Cubic RbK3H4 from first principles

This crystal was derived from KH (Fm-3m) by replacing 25% of the K by Rb in an ordered pattern.

Method
The geometry is from PBEsol (VASP, 520 eV cutoff) under symmetry constraints. Single-point runs followed with the hybrid HSE06@PBE (GPAW).

Computing times, on virtual CPUs of a shared server
Method | k-points | One run
PBEsol (VASP) | 5×5×5 | not given
HSE06@PBE (GPAW) | 3×3×3 | 37 s on 2 CPUs
One run is the wall time to compute the 8-atom cell from scratch, at fixed geometry with those k-points, plus any analysis of its bands, orbitals and charges, which differs between methods.

The HSE06@PBE k-mesh misses a band edge, which was reached by a step of 0.75 eV along the PBEsol bands.

Structure
data_RbK3H4
_symmetry_space_group_name_H-M 'Pm-3m'
_symmetry_Int_Tables_number 221
_cell_length_a 5.697
_cell_length_b 5.697
_cell_length_c 5.697
_cell_angle_alpha 90
_cell_angle_beta 90
_cell_angle_gamma 90
loop_
_atom_site_label
_atom_site_fract_x
_atom_site_fract_y
_atom_site_fract_z
H1 0.5 0.5 0.5
H2 0 0 0.5
Rb1 0 0 0
K1 0 0.5 0.5

Rb has 6 H at 2.85 Å; K has 6 H at 2.85 Å.

Stability
At 0 K, PBEsol finds no imaginary vibration at the zone centre. Its PBEsol energy of mixing from KH and RbH in the Fm-3m structure is +7 meV/atom.

Properties
Property | Method and value
Band gap (eV) | PBEsol gives 2.91, HSE06@PBE gives 4.14
Formation energy (eV/atom) | PBEsol gives −0.204
Volume per atom (Å³) | PBEsol gives 23.11
Mean static permittivity | PBEsol gives 8.5
Bulk modulus (GPa) | PBEsol gives 14
Harmonic-mean electron mass (m_e) | PBEsol gives 0.503
Harmonic-mean hole mass (m_e) | PBEsol gives 0.95
Long-wavelength refractive index | PBEsol gives 1.70
Shear modulus (GPa) | PBEsol gives 10
Debye temperature from elasticity (K) | PBEsol gives 274

In PBEsol the gap is direct in this ordered cell; the valence edge is mainly H s; the conduction edge is mainly K s and Rb d.